Relaxed structures: La6SbBi5

Films of La6SbBi5 with (010) faces were cut to different thicknesses. Each has the bulk's composition, and bare surfaces. Indices refer to the conventional cell of the ordered crystal (C2/m). On the cubic axes of the simpler crystal in which Sb and Bi aren't told apart, (010) is of the type {110}. The in-plane lattice was held at the bulk's, and all atoms relaxed.

The (010) surface of La6SbBi5 (C2/m), 6.9 Å film, relaxed in r2SCAN:
12
Lattice="8.1379 0.0004 0 -2.7133 7.6723 0 0 0 17.6531" pbc="T T F"
Bi 0 0 6.4
Bi 2.712 3.836 6.4
La 5.409 1.895 6.649
La 0.016 5.777 6.649
Sb 4.069 0 8.827
La 1.369 1.909 8.827
Bi -1.357 3.836 8.827
La 4.055 5.764 8.827
La 5.409 1.895 11.004
La 0.016 5.777 11.004
Bi 0 0 11.253
Bi 2.712 3.836 11.253

The (010) surface of La6SbBi5 (C2/m), 6.9 Å film, relaxed in PBEsol:
12
Lattice="8.0091 0.0021 0 -2.6688 7.5514 0 0 0 17.6531" pbc="T T F"
Bi 0 0 6.441
Bi 2.67 3.777 6.441
La 5.321 1.863 6.672
La 0.02 5.691 6.672
Sb 4.005 0.001 8.827
La 1.35 1.878 8.827
Bi -1.334 3.776 8.827
La 3.991 5.675 8.827
La 5.321 1.863 10.981
La 0.02 5.691 10.981
Bi 0 0 11.212
Bi 2.67 3.777 11.212

The (010) surface of La6SbBi5 (C2/m), 13.9 Å film, relaxed in r2SCAN:
24
Lattice="8.1378 0.0004 0 -2.7133 7.6725 0 0 0 24.5873" pbc="T T F"
Bi 0 0 6.353
Bi 2.712 3.836 6.357
La 5.41 1.898 6.643
La 0.014 5.774 6.643
La 1.37 1.905 8.674
La 4.054 5.768 8.674
Sb 4.069 0 8.775
Bi -1.357 3.836 8.772
Bi 0 0 11.117
Bi 2.712 3.836 11.106
La 5.419 1.905 11.173
La 0.006 5.767 11.173
La 1.362 1.931 13.415
La 4.062 5.742 13.415
Bi 4.069 0 13.482
Bi -1.357 3.836 13.47
Bi 0 0 15.815
Sb 2.712 3.836 15.812
La 5.411 1.932 15.913
La 0.014 5.741 15.913
La 1.371 1.938 17.945
La 4.053 5.735 17.945
Bi 4.069 0 18.231
Bi -1.357 3.836 18.235

The (010) surface of La6SbBi5 (C2/m), 13.9 Å film, relaxed in PBEsol:
24
Lattice="8.0091 0.0021 0 -2.6688 7.5514 0 0 0 24.5873" pbc="T T F"
Bi 0 0 6.427
Bi 2.67 3.777 6.433
La 5.321 1.864 6.724
La 0.019 5.689 6.724
Sb 4.005 0.001 8.848
La 1.35 1.873 8.755
Bi -1.334 3.776 8.838
La 3.99 5.68 8.755
Bi 0 0 11.125
Bi 2.67 3.777 11.112
La 5.333 1.876 11.183
La 0.008 5.678 11.183
La 1.342 1.902 13.405
La 3.998 5.652 13.405
Bi 4.005 0.001 13.476
Bi -1.334 3.776 13.462
Bi 0 0 15.75
Sb 2.67 3.777 15.739
La 5.324 1.904 15.833
La 0.016 5.649 15.833
La 1.354 1.914 17.864
La 3.987 5.64 17.864
Bi 4.005 0.001 18.155
Bi -1.334 3.776 18.16

The (010) surface of La6SbBi5 (C2/m), 20.8 Å film, relaxed in r2SCAN:
36
Lattice="8.1378 0.0004 0 -2.7133 7.6725 0 0 0 31.5216" pbc="T T F"
Bi 0 0 6.281
Bi 2.712 3.836 6.285
La 5.41 1.898 6.575
La 0.015 5.775 6.575
La 1.37 1.905 8.638
La 4.054 5.768 8.638
Sb 4.069 0 8.711
Bi -1.357 3.836 8.707
Bi 2.712 3.836 11.047
Bi 0 0 11.057
La 5.419 1.905 11.095
La 0.005 5.768 11.095
Bi 4.069 0 13.414
La 1.364 1.932 13.422
Bi -1.357 3.836 13.401
La 4.061 5.741 13.422
Bi 0 0 15.761
La 5.408 1.937 15.761
Sb 2.712 3.836 15.761
La 0.016 5.736 15.761
Bi 4.069 0 18.108
La 1.364 1.932 18.1
Bi -1.357 3.836 18.12
La 4.061 5.741 18.1
La 5.419 1.905 20.426
La 0.005 5.768 20.426
Bi 0 0 20.464
Bi 2.712 3.836 20.474
Sb 4.069 0 22.81
Bi -1.357 3.836 22.814
La 1.37 1.905 22.883
La 4.054 5.768 22.883
La 5.41 1.898 24.946
La 0.015 5.775 24.946
Bi 0 0 25.24
Bi 2.712 3.836 25.237

The (010) surface of La6SbBi5 (C2/m), 20.8 Å film, relaxed in PBEsol:
36
Lattice="8.0091 0.0021 0 -2.6688 7.5514 0 0 0 31.5216" pbc="T T F"
Bi 0 0 6.417
Bi 2.67 3.777 6.422
La 5.321 1.864 6.712
La 0.019 5.689 6.712
Sb 4.005 0.001 8.838
La 1.35 1.873 8.776
Bi -1.334 3.776 8.827
La 3.991 5.68 8.776
Bi 0 0 11.129
Bi 2.67 3.777 11.115
La 5.333 1.875 11.168
La 0.008 5.678 11.168
Bi -1.334 3.776 13.439
Bi 4.005 0.001 13.455
La 1.344 1.904 13.467
La 3.996 5.649 13.467
Bi 0 0 15.761
La 5.322 1.909 15.761
Sb 2.67 3.777 15.761
La 0.018 5.644 15.761
Bi 4.005 0.001 18.067
La 1.344 1.904 18.054
Bi -1.334 3.776 18.083
La 3.996 5.649 18.054
Bi 0 0 20.393
La 5.333 1.875 20.354
Bi 2.67 3.777 20.407
La 0.008 5.678 20.354
Sb 4.005 0.001 22.684
La 1.35 1.873 22.745
Bi -1.334 3.776 22.694
La 3.991 5.68 22.745
La 5.321 1.864 24.809
La 0.019 5.689 24.809
Bi 0 0 25.105
Bi 2.67 3.777 25.1
